Relaxed structures: YSc3AlN5

In YSc3AlN5, one N atom in 15 (site 1 of 5) was replaced by C, O or S. All runs used one cell of 30 atoms, in which the atoms and the lattice relaxed.

YSc3AlN5 (R3m), relaxed in r2SCAN+D3(BJ):
{"group": "R3m", "cell": {"a": 3.173, "c": 38.744}, "sites": [["Al", "3a", 0, 0, 0.2009], ["N", "3a", 0, 0, 0.1055], ["N", "3a", 0, 0, 0.2964], ["N", "3a", 0, 0, 0.5054], ["N", "3a", 0, 0, 0.6964], ["N", "3a", 0, 0, 0.8963], ["Sc", "3a", 0, 0, 0.5962], ["Sc", "3a", 0, 0, 0.8056], ["Sc", "3a", 0, 0, 0.9963], ["Y", "3a", 0, 0, 0.4009]]}

C substituting for N (site 1 of 5) in YSc3AlN5 (R3m), 1 in 15, spin-polarized, relaxed in PBE:
30
Lattice="4.8008 2.7718 -0.0001 4.8018 -2.7735 0 -1.6001 -0.9238 -13.0771" pbc="T T T"
C 0.001 0 -11.898
N 3.201 0 -11.917
N 6.402 -0.002 -11.917
Y 3.183 -1.838 -10.406
Y 1.619 0.935 -10.406
Y 4.802 0.902 -10.406
N 1.601 -0.924 -8.917
N 4.802 -0.925 -8.917
N 3.201 1.848 -8.917
Sc 0.001 0 -7.625
Sc 3.202 0 -7.621
Sc 6.402 0 -7.621
N 3.203 -1.849 -6.322
N 1.6 0.924 -6.323
N 4.802 0.925 -6.322
Al 1.6 -0.922 -5.198
Al 4.804 -0.927 -5.199
Al 3.2 1.847 -5.199
N 0.001 0.001 -4.066
N 3.199 0 -4.067
N 6.401 -0.004 -4.067
Sc 3.201 -1.849 -2.774
Sc 1.6 0.924 -2.765
Sc 4.801 0.923 -2.775
N 1.6 -0.929 -1.471
N 4.797 -0.923 -1.471
N 3.204 1.85 -1.471
Sc 3.22 -0.013 -0.162
Sc 6.401 0.022 -0.162
Sc 4.78 2.76 -0.162

C substituting for N (site 1 of 5) in YSc3AlN5 (R3m), 1 in 15, spin-polarized, relaxed in r2SCAN+D3(BJ):
30
Lattice="4.7519 2.7435 -0.0037 4.7634 -2.7634 -0.0019 -1.5763 -0.9101 -12.9892" pbc="T T T"
C 0.016 0.009 -11.819
N 3.175 0.01 -11.843
N 6.359 -0.018 -11.845
Y 3.16 -1.826 -10.334
Y 1.607 0.928 -10.334
Y 4.762 0.886 -10.336
N 1.598 -0.915 -8.851
N 4.77 -0.922 -8.853
N 3.178 1.835 -8.859
Sc 0.01 0.006 -7.569
Sc 3.181 -0.003 -7.565
Sc 6.351 -0.007 -7.566
N 3.187 -1.837 -6.275
N 1.594 0.92 -6.275
N 4.766 0.915 -6.276
Al 1.59 -0.916 -5.163
Al 4.766 -0.928 -5.165
Al 3.171 1.831 -5.166
N -0.001 -0.001 -4.046
N 3.167 -0.007 -4.047
N 6.341 -0.017 -4.049
Sc 3.172 -1.844 -2.764
Sc 1.58 0.912 -2.752
Sc 4.753 0.905 -2.765
N 1.585 -0.926 -1.467
N 4.754 -0.928 -1.469
N 3.171 1.831 -1.466
Sc 3.188 -0.026 -0.168
Sc 6.335 0.01 -0.169
Sc 4.726 2.729 -0.174

O substituting for N (site 1 of 5) in YSc3AlN5 (R3m), 1 in 15, relaxed in PBE:
30
Lattice="4.7863 2.7633 0.001 4.7867 -2.7641 0.0005 -1.5974 -0.9223 -13.0017" pbc="T T T"
O -0.002 -0.001 -11.845
N 3.189 0 -11.848
N 6.381 -0.002 -11.847
Y 3.181 -1.838 -10.346
Y 1.603 0.925 -10.346
Y 4.785 0.91 -10.346
N 1.597 -0.925 -8.899
N 4.785 -0.919 -8.899
N 3.185 1.839 -8.9
Sc -0.001 -0.001 -7.597
Sc 3.192 -0.001 -7.591
Sc 6.382 0 -7.591
N 3.19 -1.844 -6.289
N 1.593 0.92 -6.287
N 4.784 0.92 -6.288
Al 1.594 -0.918 -5.172
Al 4.788 -0.925 -5.171
Al 3.188 1.841 -5.171
N 0 0 -4.032
N 3.191 0 -4.032
N 6.382 0 -4.031
Sc 3.19 -1.843 -2.755
Sc 4.785 0.92 -2.755
Sc 1.594 0.92 -2.733
N 1.596 -0.92 -1.423
N 4.788 -0.922 -1.422
N 3.19 1.842 -1.422
Sc 3.225 -0.021 -0.155
Sc 6.381 0.039 -0.155
Sc 4.752 2.743 -0.155

O substituting for N (site 1 of 5) in YSc3AlN5 (R3m), 1 in 15, relaxed in r2SCAN+D3(BJ):
30
Lattice="4.7457 2.7399 0.0009 4.7461 -2.7407 0.0005 -1.5838 -0.9144 -12.9164" pbc="T T T"
O -0.002 -0.001 -11.777
N 3.162 0 -11.772
N 6.327 -0.002 -11.772
Y 3.155 -1.823 -10.278
Y 1.588 0.917 -10.277
Y 4.745 0.903 -10.277
N 1.584 -0.917 -8.836
N 4.744 -0.91 -8.836
N 3.157 1.823 -8.836
Sc -0.001 0 -7.541
Sc 3.164 -0.001 -7.536
Sc 6.327 0 -7.536
N 3.163 -1.829 -6.24
N 1.58 0.912 -6.239
N 4.744 0.913 -6.24
Al 1.581 -0.911 -5.137
Al 4.747 -0.916 -5.136
Al 3.161 1.825 -5.136
N 0 0 -4.011
N 3.164 0 -4.011
N 6.328 0 -4.01
Sc 3.163 -1.828 -2.74
Sc 1.581 0.913 -2.721
Sc 4.745 0.912 -2.739
N 1.582 -0.912 -1.417
N 4.747 -0.914 -1.417
N 3.163 1.826 -1.416
Sc 3.195 -0.019 -0.156
Sc 6.327 0.035 -0.156
Sc 4.714 2.722 -0.156

S substituting for N (site 1 of 5) in YSc3AlN5 (R3m), 1 in 15, relaxed in PBE:
30
Lattice="4.8438 2.7966 -0.0002 4.8437 -2.7964 -0.0001 -1.6143 -0.932 -13.1611" pbc="T T T"
S 0.001 0.001 -12.025
N 3.23 -0.001 -12.007
N 6.458 0.002 -12.007
Y 3.147 -1.817 -10.383
Y 4.844 0.837 -10.383
Y 1.698 0.98 -10.381
N 4.843 -0.955 -8.95
N 1.594 -0.921 -8.95
N 3.249 1.876 -8.948
Sc -0.003 -0.002 -7.669
Sc 3.233 -0.001 -7.628
Sc 6.459 0.004 -7.628
N 3.225 -1.862 -6.357
N 1.618 0.934 -6.35
N 4.844 0.927 -6.357
Al 1.61 -0.915 -5.23
Al 4.856 -0.944 -5.23
Al 3.222 1.86 -5.229
N 0.001 0 -4.108
N 3.229 0 -4.101
N 6.458 0 -4.101
Sc 3.227 -1.863 -2.841
Sc 1.616 0.933 -2.763
Sc 4.844 0.93 -2.841
N 1.614 -0.922 -1.514
N 4.852 -0.937 -1.514
N 3.221 1.86 -1.515
Sc 3.374 -0.083 -0.222
Sc 6.459 0.167 -0.223
Sc 4.7 2.713 -0.224

S substituting for N (site 1 of 5) in YSc3AlN5 (R3m), 1 in 15, relaxed in r2SCAN+D3(BJ):
30
Lattice="4.8031 2.7731 -0.0003 4.803 -2.7729 -0.0002 -1.6004 -0.924 -13.0774" pbc="T T T"
S 0.001 0 -11.947
N 3.203 0 -11.934
N 6.404 0.001 -11.934
Y 3.117 -1.799 -10.317
Y 4.803 0.826 -10.317
Y 1.687 0.974 -10.315
N 1.58 -0.912 -8.886
N 4.803 -0.949 -8.886
N 3.224 1.861 -8.886
Sc -0.002 -0.001 -7.614
Sc 3.206 -0.002 -7.574
Sc 6.404 0.004 -7.574
N 3.198 -1.846 -6.308
N 1.605 0.926 -6.303
N 4.803 0.92 -6.309
Al 1.597 -0.909 -5.196
Al 4.814 -0.935 -5.196
Al 3.196 1.845 -5.196
N 0.001 0 -4.086
N 3.202 0 -4.08
N 6.404 0 -4.08
Sc 3.2 -1.847 -2.827
Sc 1.603 0.925 -2.755
Sc 4.803 0.922 -2.827
N 1.601 -0.913 -1.508
N 4.813 -0.93 -1.508
N 3.193 1.843 -1.508
Sc 3.344 -0.081 -0.226
Sc 6.404 0.163 -0.226
Sc 4.663 2.692 -0.228
